Monoclinic GaAlB2As4 from first principles

GaAlB2As4 was derived from GaAlB2P4 (Pm; itself made from BP by substitution) by replacing P by As.

Method
We optimised the atoms and lattice with plane-wave HSE06 in our DFT code, keeping the symmetry. For comparison we relaxed it with r2SCAN (our DFT code) and the machine-learned potential PET-OMat-S.

Computing times, on virtual CPUs of a shared AMD EPYC server
Method | k-points | One run
HSE06 (our DFT code) | 4×7×4 | 83 s on 2 CPUs
r2SCAN (our DFT code) | 4×7×4 | 51 s on 1 CPU
SCAN (GPAW) | 4×7×4 | not given
HLE17 (VASP) | 4×7×4 | not given
DD-r2SCANH (VASP) | 2×4×2 | not given
PET-OMat-S | n/a | under 1 s on 1 CPU
One run is the wall time to compute the 8-atom cell from scratch, at fixed geometry with those k-points, plus any analysis of its bands, orbitals and charges, which differs between methods. One run of DD-r2SCANH (VASP) leaves out the run for its permittivity.

The hardness isn't simulated, but is estimated as 0.151 times the shear modulus, by Teter's empirical rule. In tests on known covalent crystals, that was typically within 20% of the measured hardness, and at times 50% off. It leaves out the hardening of real samples by alloying, dopants and other defects.

Structure
The crystal is monoclinic (Pm). Its primitive cell in POSCAR format:
GaAlB2As4
1.0
0 -2.0607 6.036
3.6867 0 0
0 6.5237 -0.0143
B Al As Ga
2 1 4 1
Direct
0.5021 0 0.5054
0.0014 0.5 0.5058
0.5018 0.5 0.003
0.1333 0 0.4005
0.6337 0.5 0.4009
0.6122 0 0.8403
0.1149 0.5 0.841
0.0006 0 0.003

Properties
Property | HSE06 | r2SCAN | PET-OMat-S
Band gap (eV) | 1.05 | 0.73 | n/a
Formation energy (eV/atom) | −0.077 | −0.083 | 0.020
Volume per atom (Å³) | 18.13 | 18.21 | 18.71
Bulk modulus (GPa) | n/a | n/a | 83
Vickers hardness estimate (GPa) | n/a | n/a | 8.4

In HSE06 the gap is indirect. PBEsol in our DFT code disagrees on the band gap, giving 0.31 eV. All-electron PBEsol in the program FLEUR disagrees on the band gap, giving 0.36 eV.

Stability
At 0 K, HSE06 finds no imaginary vibration at the zone centre.